Relaxed structures: Rb2K2OBr2

The amount of Ba in Rb2K2OBr2 was varied, by putting it in place of one K atom (6-fold site) in cells of 35 and 14 atoms. In each cell the atoms and the lattice relaxed.

Ba substituting for K (6-fold site) in Rb2K2OBr2 (Imm2), 10% Ba, relaxed in PBE (VASP) (doubtful):
35
Lattice="10.6285 -5.5843 0 -7.9687 -2.7871 -8.6198 7.9687 2.7871 -8.6198" pbc="T T T"
Br 7.971 -2.793 -14.813
Br 2.664 -2.881 -14.715
Rb 10.724 -5.422 -14.588
K 2.863 -2.923 -11.288
K 13.079 -2.663 -11.288
K -2.47 -2.524 -11.302
Br 10.392 -5.248 -11.073
Ba 7.971 -2.793 -11.144
Br 5.549 -0.339 -11.073
Br 5.577 -5.281 -11.039
K -5.312 -2.788 -8.895
O 7.971 -2.793 -8.815
Rb 2.657 -0.001 -8.791
Rb 2.72 -5.595 -8.724
K 0.021 -2.932 -8.696
O -2.664 -2.773 -8.734
O 2.653 -2.793 -8.715
O 13.289 -2.793 -8.715
K 15.92 -2.654 -8.696
Rb 8.007 -5.655 -8.394
K 5.241 -2.787 -8.446
K 10.7 -2.799 -8.446
Rb 7.935 0.069 -8.394
Br 5.309 -5.492 -6.095
Br 10.669 -5.47 -6.079
Br 5.272 -0.116 -6.079
Rb -2.751 -2.951 -5.968
Rb 13.391 -2.874 -5.945
Rb 2.551 -2.713 -5.945
Rb 7.971 -2.793 -5.813
K -0.185 -0.265 -2.683
Br 2.396 -3.093 -2.419
Br 7.971 -2.793 -2.422
Rb 5.253 -2.779 -0.104
O 0.009 -0.016 -0.114

Ba substituting for K (6-fold site) in Rb2K2OBr2 (Imm2), 25% Ba, spin-polarized, relaxed in PBE (VASP) (doubtful):
14
Lattice="5.3128 5.5541 0 5.2878 -5.5303 0 2.6564 2.7771 -8.8382" pbc="T T T"
Rb 7.969 -0.037 -8.772
K 5.253 2.781 -8.802
K 10.661 2.797 -8.802
Rb 7.944 5.615 -8.772
Br 5.3 0.012 -6.388
Br 5.313 5.554 -6.346
Rb 2.656 2.777 -6.023
Rb 7.957 2.789 -5.914
Ba 5.3 0.012 -2.773
K 5.313 5.554 -2.674
Br 2.656 2.777 -2.461
Br 7.957 2.789 -2.464
O 5.3 0.012 -0.477
O 5.313 5.554 -0.036
